Relaxed structures: Pb5STe2Se2

A uniaxial stress strained Pb5STe2Se2 along [010]. Positive strain is tensile. Indices refer to the conventional cell of the ordered crystal (Imm2). The atoms and the rest of the lattice relaxed, so that the only stress is the imposed one.

Pb5STe2Se2 (Imm2), +0.5% uniaxial strain along [010], relaxed in HSE06 (VASP):
{"group": "Imm2", "cell": {"a": 4.422, "b": 6.33, "c": 22.16}, "sites": [["Pb", "2a", 0, 0, 0.2009], ["Pb", "2a", 0, 0, 0.412], ["Pb", "2a", 0, 0, 0.5962], ["Pb", "2a", 0, 0, 0.7953], ["Pb", "2a", 0, 0, 0.9909], ["S", "2b", 0, 0.5, 0.0033], ["Se", "2b", 0, 0.5, 0.1989], ["Se", "2b", 0, 0.5, 0.3982], ["Te", "2b", 0, 0.5, 0.5976], ["Te", "2b", 0, 0.5, 0.8066]]}

Pb5STe2Se2 (Imm2), +0.5% uniaxial strain along [010], relaxed in PBEsol (VASP):
{"group": "Imm2", "cell": {"a": 4.375, "b": 6.26, "c": 21.912}, "sites": [["Pb", "2a", 0, 0, 0.2014], ["Pb", "2a", 0, 0, 0.4131], ["Pb", "2a", 0, 0, 0.5971], ["Pb", "2a", 0, 0, 0.7959], ["Pb", "2a", 0, 0, 0.991], ["S", "2b", 0, 0.5, 0.0035], ["Se", "2b", 0, 0.5, 0.198], ["Se", "2b", 0, 0.5, 0.3965], ["Te", "2b", 0, 0.5, 0.5968], ["Te", "2b", 0, 0.5, 0.8068]]}

Pb5STe2Se2 (Imm2), +0.5% uniaxial strain along [010], relaxed in r2SCAN (VASP):
{"group": "Imm2", "cell": {"a": 4.432, "b": 6.344, "c": 22.205}, "sites": [["Pb", "2a", 0, 0, 0.2011], ["Pb", "2a", 0, 0, 0.4126], ["Pb", "2a", 0, 0, 0.5969], ["Pb", "2a", 0, 0, 0.7958], ["Pb", "2a", 0, 0, 0.991], ["S", "2b", 0, 0.5, 0.0031], ["Se", "2b", 0, 0.5, 0.1984], ["Se", "2b", 0, 0.5, 0.3975], ["Te", "2b", 0, 0.5, 0.597], ["Te", "2b", 0, 0.5, 0.8064]]}

Pb5STe2Se2 (Imm2), +1% uniaxial strain along [010], relaxed in HSE06 (VASP):
{"group": "Imm2", "cell": {"a": 4.42, "b": 6.361, "c": 22.151}, "sites": [["Pb", "2a", 0, 0, 0.201], ["Pb", "2a", 0, 0, 0.4122], ["Pb", "2a", 0, 0, 0.5965], ["Pb", "2a", 0, 0, 0.7955], ["Pb", "2a", 0, 0, 0.991], ["S", "2b", 0, 0.5, 0.0031], ["Se", "2b", 0, 0.5, 0.1988], ["Se", "2b", 0, 0.5, 0.3981], ["Te", "2b", 0, 0.5, 0.5975], ["Te", "2b", 0, 0.5, 0.8064]]}

Pb5STe2Se2 (Imm2), +1% uniaxial strain along [010], relaxed in PBEsol (VASP):
{"group": "Imm2", "cell": {"a": 4.374, "b": 6.291, "c": 21.906}, "sites": [["Pb", "2a", 0, 0, 0.2014], ["Pb", "2a", 0, 0, 0.4132], ["Pb", "2a", 0, 0, 0.5972], ["Pb", "2a", 0, 0, 0.796], ["Pb", "2a", 0, 0, 0.991], ["S", "2b", 0, 0.5, 0.0034], ["Se", "2b", 0, 0.5, 0.198], ["Se", "2b", 0, 0.5, 0.3965], ["Te", "2b", 0, 0.5, 0.5967], ["Te", "2b", 0, 0.5, 0.8067]]}

Pb5STe2Se2 (Imm2), +1% uniaxial strain along [010], relaxed in r2SCAN (VASP):
{"group": "Imm2", "cell": {"a": 4.43, "b": 6.376, "c": 22.198}, "sites": [["Pb", "2a", 0, 0, 0.2011], ["Pb", "2a", 0, 0, 0.4127], ["Pb", "2a", 0, 0, 0.597], ["Pb", "2a", 0, 0, 0.7959], ["Pb", "2a", 0, 0, 0.991], ["S", "2b", 0, 0.5, 0.003], ["Se", "2b", 0, 0.5, 0.1984], ["Se", "2b", 0, 0.5, 0.3975], ["Te", "2b", 0, 0.5, 0.597], ["Te", "2b", 0, 0.5, 0.8063]]}

Pb5STe2Se2 (Imm2), +1.5% uniaxial strain along [010], relaxed in HSE06 (VASP):
{"group": "Imm2", "cell": {"a": 4.418, "b": 6.393, "c": 22.143}, "sites": [["Pb", "2a", 0, 0, 0.201], ["Pb", "2a", 0, 0, 0.4124], ["Pb", "2a", 0, 0, 0.5967], ["Pb", "2a", 0, 0, 0.7957], ["Pb", "2a", 0, 0, 0.991], ["S", "2b", 0, 0.5, 0.003], ["Se", "2b", 0, 0.5, 0.1987], ["Se", "2b", 0, 0.5, 0.398], ["Te", "2b", 0, 0.5, 0.5973], ["Te", "2b", 0, 0.5, 0.8063]]}

Pb5STe2Se2 (Imm2), +1.5% uniaxial strain along [010], relaxed in PBEsol (VASP):
{"group": "Imm2", "cell": {"a": 4.372, "b": 6.322, "c": 21.9}, "sites": [["Pb", "2a", 0, 0, 0.2013], ["Pb", "2a", 0, 0, 0.4132], ["Pb", "2a", 0, 0, 0.5972], ["Pb", "2a", 0, 0, 0.7961], ["Pb", "2a", 0, 0, 0.991], ["S", "2b", 0, 0.5, 0.0033], ["Se", "2b", 0, 0.5, 0.198], ["Se", "2b", 0, 0.5, 0.3966], ["Te", "2b", 0, 0.5, 0.5967], ["Te", "2b", 0, 0.5, 0.8066]]}

Pb5STe2Se2 (Imm2), +1.5% uniaxial strain along [010], relaxed in r2SCAN (VASP):
{"group": "Imm2", "cell": {"a": 4.427, "b": 6.407, "c": 22.191}, "sites": [["Pb", "2a", 0, 0, 0.2011], ["Pb", "2a", 0, 0, 0.4128], ["Pb", "2a", 0, 0, 0.5971], ["Pb", "2a", 0, 0, 0.796], ["Pb", "2a", 0, 0, 0.991], ["S", "2b", 0, 0.5, 0.003], ["Se", "2b", 0, 0.5, 0.1984], ["Se", "2b", 0, 0.5, 0.3975], ["Te", "2b", 0, 0.5, 0.5969], ["Te", "2b", 0, 0.5, 0.8062]]}

Pb5STe2Se2 (Imm2), +1.5% uniaxial strain along [010], other dimensions held, relaxed in HSE06 (VASP):
{"group": "Imm2", "cell": {"a": 4.421, "b": 6.393, "c": 22.235}, "sites": [["Pb", "2a", 0, 0, 0.2007], ["Pb", "2a", 0, 0, 0.4116], ["Pb", "2a", 0, 0, 0.5956], ["Pb", "2a", 0, 0, 0.7949], ["Pb", "2a", 0, 0, 0.9908], ["S", "2b", 0, 0.5, 0.0033], ["Se", "2b", 0, 0.5, 0.1994], ["Se", "2b", 0, 0.5, 0.399], ["Te", "2b", 0, 0.5, 0.5981], ["Te", "2b", 0, 0.5, 0.8066]]}

Pb5STe2Se2 (Imm2), +1.5% uniaxial strain along [010], other dimensions held, relaxed in PBEsol (VASP):
{"group": "Imm2", "cell": {"a": 4.377, "b": 6.322, "c": 21.917}, "sites": [["Pb", "2a", 0, 0, 0.2014], ["Pb", "2a", 0, 0, 0.4131], ["Pb", "2a", 0, 0, 0.5972], ["Pb", "2a", 0, 0, 0.796], ["Pb", "2a", 0, 0, 0.991], ["S", "2b", 0, 0.5, 0.0033], ["Se", "2b", 0, 0.5, 0.198], ["Se", "2b", 0, 0.5, 0.3966], ["Te", "2b", 0, 0.5, 0.5967], ["Te", "2b", 0, 0.5, 0.8066]]}

Pb5STe2Se2 (Imm2), +1.5% uniaxial strain along [010], other dimensions held, relaxed in r2SCAN (VASP):
{"group": "Imm2", "cell": {"a": 4.433, "b": 6.407, "c": 22.251}, "sites": [["Pb", "2a", 0, 0, 0.2011], ["Pb", "2a", 0, 0, 0.4127], ["Pb", "2a", 0, 0, 0.5969], ["Pb", "2a", 0, 0, 0.7958], ["Pb", "2a", 0, 0, 0.9909], ["S", "2b", 0, 0.5, 0.003], ["Se", "2b", 0, 0.5, 0.1985], ["Se", "2b", 0, 0.5, 0.3977], ["Te", "2b", 0, 0.5, 0.597], ["Te", "2b", 0, 0.5, 0.8063]]}
